Relaxed structures: VSnSe4

In VSnSe4, every Se atom was replaced by S or Te. Each began in the structure of VSnSe4, and the atoms and the lattice relaxed within its symmetry.

VSnS4 (P3m1), held on the lattice of VSnSe4, spin-polarized, relaxed in PBE+D3(BJ):
{"group": "P3m1", "cell": {"a": 3.643, "c": 11.809}, "sites": [["S", "1a", 0, 0, 0.5218], ["S", "1a", 0, 0, 0.995], ["S", "1b", "1/3", "2/3", 0.2484], ["S", "1c", "2/3", "1/3", 0.7347], ["Sn", "1c", "2/3", "1/3", 0.1217], ["V", "1b", "1/3", "2/3", 0.6285]]}
